Relaxed structures: Zn4GeSiO8

In Zn4GeSiO8, every Zn atom was replaced by Mg, Cu or Cd. Each began in the structure of Zn4GeSiO8, and the atoms and the lattice relaxed within its symmetry.

Cd4GeSiO8 (I-4), held on the lattice of Zn4GeSiO8, relaxed in PBE:
{"group": "I-4", "cell": {"a": 7.169, "c": 6.626}, "sites": [["Cd", "8g", 0.1918, 0.2466, 0.8811], ["Ge", "2b", 0, 0, 0.5], ["O", "8g", 0.0334, 0.2973, 0.1426], ["O", "8g", 0.0362, 0.2195, 0.6121], ["Si", "2c", 0, 0.5, 0.25]]}
